Relaxed structures: YAlO3

In YAlO3, every Y atom was replaced by Ga, In or La. Each began in the structure of YAlO3, and the atoms and the lattice relaxed within its symmetry.

InAlO3 (Pm-3m), held on the lattice of YAlO3, relaxed in PBEsol (VASP):
{"group": "Pm-3m", "cell": {"a": 3.677}, "sites": [["Al", "1a", 0, 0, 0], ["In", "1b", 0.5, 0.5, 0.5], ["O", "3d", 0, 0, 0.5]]}
